Orthorhombic Rb2NbF4 from first principles

Rb2NbF4 was derived from Rb2VF4 (I4/mmm) by replacing V by Nb.

How was it computed?
r2SCAN: meta-GGA DFT, gave the structure
PBEsol: plane-wave DFT, relaxed for itself
PET-OMat-S: machine-learned potential, relaxed for itself

Computing times, on virtual CPUs of a shared AMD EPYC server
Method | k-points | One run
r2SCAN | 9×8×9 | 91 s on 2 CPUs
PBEsol | 9×8×9 | 1.8 min on 1 CPU
r2SCAN+D3(BJ) | 9×8×9 | 1.9 min on 4 CPUs
PET-OMat-S | n/a | under 1 s on 1 CPU
One run is the wall time to compute the 14-atom cell from scratch, at fixed geometry with those k-points, plus any analysis of its bands, orbitals and charges, which differs between methods.

To within 0.02 Å, the relaxed crystal has the higher symmetry I4/mmm. In a test of crystals so near a higher symmetry, about one in twenty had stopped over 1 meV per atom short of its minimum. The density of states is a broadened average over interpolated bands, and can be 20% or more from the value at the Fermi level itself. The k-mesh alone changes the proportions of a cell here by 12.9%, so axial ratios and single lattice constants are uncertain by about that much.

Where are the atoms?
data_Rb2NbF4
_symmetry_space_group_name_H-M 'Fmmm'
_symmetry_Int_Tables_number 69
_cell_length_a 6.046
_cell_length_b 6.049
_cell_length_c 14.051
_cell_angle_alpha 90
_cell_angle_beta 90
_cell_angle_gamma 90
loop_
_atom_site_label
_atom_site_fract_x
_atom_site_fract_y
_atom_site_fract_z
F1 0.25 0.25 0
F2 0 0 0.1572
Nb1 0 0 0
Rb1 0 0 0.354

What does the calculation predict?
Property | Method and value
Formation energy (eV/atom) | r2SCAN gives −2.474, PBEsol gives −2.254
Volume per atom (Å³) | r2SCAN gives 18.35, PBEsol gives 18.04, PET-OMat-S gives 20.02
Density of states within 0.4 eV of E_F (states/eV per atom) | r2SCAN gives 0.75, PBEsol gives 0.73

It has no band gap in r2SCAN, and the states at the Fermi level are mainly Nb d. The hybrid HSE06 in a DFT program has no result, as it relaxes the crystal to another structure. The hybrid HISS in a DFT program has no result, as its electronic state failed the program's own checks.

What is known of its stability?
At 0 K, r2SCAN finds no imaginary vibration at the zone centre, though PET-OMat-S finds it unstable, with imaginary vibration at the zone centre (down to 45i cm⁻¹).